Computed properties of BaSrBi10 (C2/m)

BaSrBi10 was derived from BaBi5 (Immm) by replacing 50% of the Ba by Sr in an ordered pattern.

Method
The geometry is from PBEsol (420 eV cutoff) under symmetry constraints. Values from the hybrid HSE06 and r2SCAN follow a separate relaxation.

Computing times, on virtual CPUs of a shared Intel Xeon server
Method | k-points | One run
PBEsol | 5×5×4 | 2.3 min on 1 CPU
r2SCAN | 5×5×4 | 80 s on 2 CPUs
HSE06 | 5×5×4 | 2.5 min on 8 CPUs
One run is the wall time to compute the 12-atom cell from scratch, at fixed geometry with those k-points, plus any analysis of its bands, orbitals and charges, which differs between methods.

PBEsol: This metal's shear constants change too much with the k-mesh or smearing to give. HSE06 tends to make a metal's bands too wide and its moments too large, so a GGA is often nearer to measurement. The density of states is a broadened average over interpolated bands, and can be 20% or more from the value at the Fermi level itself.

Structure
The crystal is monoclinic (C2/m). Its primitive cell in POSCAR format:
BaSrBi10
1.0
-2.5466 3.5057 5.5488
2.5466 -3.5057 5.5488
5.0374 6.9714 0
Sr Ba Bi
1 1 10
Direct
0 0 0
0.5 0.5 0.5
0.2362 0.7638 0.2564
0.7638 0.2362 0.7436
0.4595 0.2238 0.1043
0.9399 0.7281 0.6176
0.0601 0.2719 0.3824
0.5405 0.7762 0.8957
0.7281 0.9399 0.3824
0.2238 0.4595 0.8957
0.7762 0.5405 0.1043
0.2719 0.0601 0.6176

Properties
Property | Method and value
Formation energy (eV/atom) | PBEsol gives −0.311, HSE06 gives −0.286, r2SCAN gives −0.299
Volume per atom (Å³) | PBEsol gives 32.75, HSE06 gives 34.04, r2SCAN gives 35.62
Bulk modulus (GPa) | PBEsol gives 39, r2SCAN gives 29
Density of states within 0.4 eV of E_F (states/eV per atom) | PBEsol gives 0.52, HSE06 gives 0.44, r2SCAN gives 0.43

It has no band gap in PBEsol, and the states at the Fermi level are mainly Bi p. It has none in HSE06 either. The machine-learned potential PET-MAD-S 1.6 has no result, as it relaxes the crystal to another structure.